Relaxed structures: Hf2Ni2Ga

The outermost plane of Ni on both faces of a (101) film of Hf2Ni2Ga was replaced by Fe, Co or Pt. The film has 40 atoms in its cell. They relaxed, at the in-plane lattice that an earlier step gave it.

A (101) film of Hf2Ni2Ga, about 12 Å thick (on the ordered crystal's own axes), relaxed in PBEsol:
40
Lattice="6.8615 0 0 0 7.6029 0 0 0 24.3585" pbc="T T F"
Hf 5.667 1.999 6.699
Ni 2.343 6.484 6.722
Ga 6.828 6.973 7.146
Ni 4.343 0.076 7.368
Hf 1.242 4.366 7.634
Ni 0.926 1.678 7.915
Hf 4.583 5.205 8.01
Ga 3.37 2.42 8.41
Ni 6.03 3.239 8.717
Hf 2.26 7.318 9.027
Hf 5.675 0.683 9.5
Ni 2.585 4.677 9.667
Ga 0.007 5.534 9.974
Ni 4.316 6.257 10.336
Hf 1.141 2.729 10.44
Hf 4.685 3.683 10.907
Ni 0.88 0.196 11.134
Ga 3.453 0.996 11.46
Ni 6.015 1.732 11.924
Hf 2.267 5.861 11.954
Ni 2.584 3.327 12.435
Hf 5.698 6.802 12.404
Ga 0.022 4.064 12.898
Ni 4.311 4.864 13.224
Hf 1.254 1.377 13.451
Hf 4.571 2.331 13.919
Ni 0.885 6.406 14.022
Ga 3.438 7.128 14.384
Ni 6.015 0.383 14.692
Hf 2.244 4.376 14.859
Hf 5.691 5.345 15.332
Ni 2.599 1.82 15.641
Ga 6.801 2.64 15.948
Hf 1.152 7.458 16.349
Ni 4.357 3.382 16.444
Hf 4.673 0.693 16.724
Ni 0.912 4.984 16.991
Ga 3.397 5.69 17.212
Ni 5.773 6.178 17.637
Hf 2.236 3.06 17.659

A (101) film of Hf2Ni2Ga, about 12 Å thick (on the ordered crystal's own axes), relaxed in r2SCAN:
40
Lattice="6.8615 0 0 0 7.6029 0 0 0 24.3585" pbc="T T F"
Hf 5.673 2.014 6.633
Ni 2.322 6.543 6.666
Ga 6.816 7.004 7.083
Ni 4.331 0.113 7.31
Hf 1.256 4.404 7.586
Ni 0.939 1.7 7.84
Hf 4.582 5.244 7.98
Ga 3.383 2.453 8.37
Ni 6.028 3.265 8.647
Hf 2.254 7.336 9.002
Hf 5.676 0.696 9.471
Ni 2.58 4.681 9.655
Ga 0.008 5.546 9.946
Ni 4.319 6.266 10.333
Hf 1.127 2.731 10.408
Hf 4.693 3.683 10.891
Ni 0.884 0.2 11.137
Ga 3.46 1.001 11.453
Ni 6.01 1.731 11.944
Hf 2.274 5.858 11.951
Ni 2.58 3.328 12.415
Hf 5.705 6.804 12.407
Ga 0.029 4.058 12.906
Ni 4.315 4.859 13.222
Hf 1.262 1.376 13.467
Hf 4.557 2.328 13.951
Ni 0.888 6.397 14.025
Ga 3.439 7.117 14.413
Ni 6.011 0.378 14.704
Hf 2.245 4.364 14.888
Hf 5.685 5.327 15.357
Ni 2.597 1.794 15.711
Ga 6.814 2.606 15.989
Hf 1.151 7.419 16.378
Ni 4.369 3.359 16.519
Hf 4.686 0.655 16.773
Ni 0.9 4.947 17.049
Ga 3.385 5.658 17.276
Hf 2.243 3.046 17.725
Ni 5.753 6.119 17.692

A (101) film of Hf2Ni2Ga, about 12 Å thick (on the ordered crystal's own axes), with Fe for the outermost Ni, spin-polarized, relaxed in PBEsol:
40
Lattice="6.8615 0 0 0 7.6029 0 0 0 23.961" pbc="T T F"
Hf 5.661 1.992 6.484
Fe 2.359 6.567 6.454
Ga 6.797 6.956 6.961
Ni 4.339 0.067 7.181
Hf 1.267 4.388 7.405
Ni 0.928 1.662 7.688
Hf 4.558 5.189 7.803
Ga 3.368 2.405 8.22
Ni 6.04 3.239 8.498
Hf 2.245 7.305 8.827
Hf 5.674 0.703 9.315
Ni 2.588 4.675 9.467
Ga 0.003 5.527 9.764
Ni 4.321 6.259 10.142
Hf 1.143 2.73 10.229
Hf 4.696 3.684 10.708
Ni 0.874 0.197 10.934
Ga 3.461 1 11.262
Ni 6.019 1.735 11.736
Hf 2.274 5.864 11.755
Ni 2.589 3.325 12.225
Hf 5.704 6.798 12.206
Ga 0.03 4.06 12.699
Ni 4.305 4.862 13.027
Hf 1.265 1.376 13.253
Hf 4.574 2.33 13.732
Ni 0.89 6.403 13.819
Ga 3.434 7.136 14.196
Ni 6.019 0.385 14.494
Hf 2.243 4.357 14.646
Hf 5.676 5.357 15.134
Ni 2.609 1.82 15.463
Ga 6.799 2.654 15.741
Hf 1.127 7.474 16.158
Ni 4.359 3.398 16.273
Hf 4.698 0.672 16.556
Ni 0.908 4.992 16.78
Ga 3.366 5.707 17
Hf 2.231 3.067 17.477
Fe 5.79 6.095 17.506

A (101) film of Hf2Ni2Ga, about 12 Å thick (on the ordered crystal's own axes), with Fe for the outermost Ni, spin-polarized, relaxed in r2SCAN (doubtful):
40
Lattice="6.8615 0 0 0 7.6029 0 0 0 23.961" pbc="T T F"
Fe 2.267 7.014 6.275
Hf 5.677 1.96 6.416
Ga 6.734 6.943 6.94
Ni 4.332 0.086 7.183
Hf 1.241 4.407 7.361
Ni 0.973 1.66 7.545
Hf 4.582 5.219 7.781
Ga 3.385 2.441 8.15
Ni 6.055 3.243 8.408
Hf 2.238 7.335 8.851
Hf 5.699 0.72 9.315
Ni 2.579 4.686 9.423
Ga 0.011 5.541 9.744
Ni 4.33 6.27 10.123
Hf 1.137 2.726 10.188
Hf 4.707 3.674 10.672
Ni 0.895 0.206 10.972
Ga 3.468 1.002 11.274
Hf 2.282 5.85 11.748
Ni 6.022 1.739 11.77
Ni 2.591 3.321 12.191
Hf 5.713 6.813 12.213
Ga 0.037 4.057 12.687
Ni 4.325 4.854 12.989
Hf 1.276 1.385 13.289
Hf 4.567 2.333 13.773
Ni 0.899 6.392 13.838
Ga 3.442 7.121 14.217
Ni 6.01 0.374 14.538
Hf 2.269 4.339 14.646
Hf 5.669 5.327 15.11
Ni 2.625 1.816 15.553
Ga 6.816 2.619 15.811
Hf 1.152 7.443 16.18
Ni 4.404 3.399 16.416
Hf 4.672 0.653 16.6
Ni 0.901 4.973 16.778
Ga 3.303 5.719 17.021
Hf 2.246 3.099 17.545
Fe 5.698 5.648 17.686

A (101) film of Hf2Ni2Ga, about 12 Å thick (on the ordered crystal's own axes), with Co for the outermost Ni, relaxed in PBEsol:
40
Lattice="6.8615 0 0 0 7.6029 0 0 0 23.961" pbc="T T F"
Hf 5.664 2.023 6.498
Co 2.377 6.429 6.564
Ga 6.843 6.977 6.94
Ni 4.336 0.103 7.169
Hf 1.283 4.39 7.424
Ni 0.921 1.672 7.719
Hf 4.518 5.2 7.783
Ga 3.37 2.409 8.233
Ni 6.035 3.265 8.508
Hf 2.247 7.286 8.806
Hf 5.672 0.691 9.292
Ni 2.589 4.655 9.507
Ga 6.859 5.524 9.768
Ni 4.316 6.261 10.133
Hf 1.124 2.729 10.244
Hf 4.697 3.687 10.715
Ni 0.874 0.194 10.922
Ga 3.459 0.999 11.246
Ni 6.014 1.725 11.737
Hf 2.279 5.874 11.763
Ni 2.583 3.335 12.224
Hf 5.71 6.788 12.198
Ga 0.028 4.061 12.714
Ni 4.304 4.865 13.039
Hf 1.266 1.372 13.246
Hf 4.555 2.331 13.717
Ni 0.885 6.402 13.828
Ga 3.428 7.139 14.193
Ni 6.02 0.404 14.454
Hf 2.241 4.368 14.669
Hf 5.678 5.376 15.155
Ni 2.604 1.794 15.453
Ga 6.801 2.65 15.728
Ni 4.352 3.388 16.242
Hf 1.088 7.463 16.178
Hf 4.714 0.669 16.537
Ni 0.906 4.957 16.792
Ga 3.412 5.686 17.021
Co 5.808 6.233 17.397
Hf 2.233 3.037 17.463

A (101) film of Hf2Ni2Ga, about 12 Å thick (on the ordered crystal's own axes), with Co for the outermost Ni, relaxed in r2SCAN:
40
Lattice="6.8615 0 0 0 7.6029 0 0 0 23.961" pbc="T T F"
Hf 5.671 2.038 6.433
Co 2.359 6.487 6.512
Ga 6.831 7.003 6.88
Ni 4.324 0.143 7.12
Hf 1.292 4.428 7.371
Ni 0.938 1.689 7.64
Hf 4.52 5.24 7.749
Ga 3.383 2.444 8.191
Ni 6.033 3.286 8.442
Hf 2.243 7.306 8.783
Hf 5.675 0.704 9.266
Ni 2.584 4.659 9.488
Ga 6.859 5.534 9.739
Ni 4.316 6.27 10.128
Hf 1.116 2.731 10.214
Hf 4.701 3.689 10.698
Ni 0.876 0.198 10.922
Ga 3.464 1.004 11.242
Ni 6.009 1.727 11.753
Hf 2.282 5.871 11.759
Ni 2.578 3.333 12.208
Hf 5.713 6.791 12.202
Ga 0.033 4.056 12.719
Ni 4.307 4.862 13.039
Hf 1.27 1.371 13.263
Hf 4.547 2.328 13.747
Ni 0.885 6.392 13.833
Ga 3.428 7.129 14.221
Ni 6.014 0.401 14.473
Hf 2.244 4.355 14.695
Hf 5.674 5.356 15.178
Ni 2.603 1.774 15.519
Ga 6.814 2.615 15.77
Hf 1.089 7.422 16.212
Ni 4.368 3.37 16.321
Hf 4.722 0.632 16.59
Ni 0.893 4.917 16.841
Ga 3.4 5.66 17.081
Co 5.789 6.176 17.449
Hf 2.241 3.022 17.528

A (101) film of Hf2Ni2Ga, about 12 Å thick (on the ordered crystal's own axes), with Pt for the outermost Ni, relaxed in PBEsol:
40
Lattice="6.8615 0 0 0 7.6029 0 0 0 23.961" pbc="T T F"
Pt 2.387 6.411 6.377
Hf 5.679 2.043 6.497
Ga 6.781 6.991 6.914
Ni 4.369 0.126 7.147
Hf 1.225 4.332 7.445
Ni 0.917 1.682 7.732
Hf 4.585 5.203 7.784
Ga 3.377 2.418 8.233
Ni 6.016 3.241 8.54
Hf 2.264 7.324 8.822
Hf 5.677 0.679 9.297
Ni 2.583 4.671 9.475
Ga 0.006 5.536 9.77
Ni 4.313 6.258 10.121
Hf 1.138 2.725 10.252
Hf 4.684 3.691 10.715
Ni 0.881 0.192 10.93
Ga 3.453 0.997 11.252
Ni 6.011 1.726 11.721
Hf 2.266 5.865 11.757
Ni 2.58 3.333 12.24
Hf 5.697 6.798 12.204
Ga 0.022 4.062 12.709
Ni 4.312 4.867 13.031
Hf 1.253 1.369 13.246
Hf 4.569 2.335 13.709
Ni 0.882 6.404 13.84
Ga 3.437 7.126 14.19
Ni 6.014 0.389 14.486
Hf 2.247 4.38 14.664
Hf 5.695 5.339 15.139
Ni 2.585 1.818 15.421
Ga 6.807 2.642 15.728
Ni 4.348 3.378 16.229
Hf 1.154 7.459 16.177
Hf 4.656 0.728 16.516
Ni 0.939 4.934 16.814
Ga 3.351 5.671 17.047
Hf 2.249 3.017 17.464
Pt 5.818 6.251 17.584

A (101) film of Hf2Ni2Ga, about 12 Å thick (on the ordered crystal's own axes), with Pt for the outermost Ni, relaxed in r2SCAN:
40
Lattice="6.8615 0 0 0 7.6029 0 0 0 23.961" pbc="T T F"
Pt 2.378 6.444 6.319
Hf 5.686 2.06 6.433
Ga 6.774 7.026 6.849
Ni 4.357 0.166 7.085
Hf 1.234 4.36 7.402
Ni 0.926 1.706 7.661
Hf 4.589 5.244 7.756
Ga 3.387 2.447 8.199
Ni 6.009 3.265 8.477
Hf 2.257 7.34 8.797
Hf 5.679 0.688 9.266
Ni 2.578 4.676 9.461
Ga 0.008 5.547 9.745
Ni 4.315 6.266 10.119
Hf 1.125 2.726 10.223
Hf 4.69 3.69 10.699
Ni 0.886 0.195 10.933
Ga 3.458 1.002 11.244
Ni 6.006 1.726 11.737
Hf 2.272 5.86 11.754
Ni 2.576 3.333 12.224
Hf 5.702 6.802 12.207
Ga 0.028 4.058 12.717
Ni 4.317 4.864 13.028
Hf 1.259 1.37 13.262
Hf 4.556 2.333 13.738
Ni 0.884 6.397 13.842
Ga 3.438 7.115 14.216
Ni 6.009 0.383 14.5
Hf 2.248 4.371 14.695
Hf 5.688 5.322 15.164
Ni 2.578 1.794 15.484
Ga 6.818 2.612 15.762
Hf 1.158 7.418 16.205
Ni 4.356 3.354 16.3
Hf 4.665 0.699 16.559
Ni 0.926 4.893 16.876
Ga 3.343 5.637 17.112
Hf 2.256 2.999 17.528
Pt 5.809 6.218 17.642
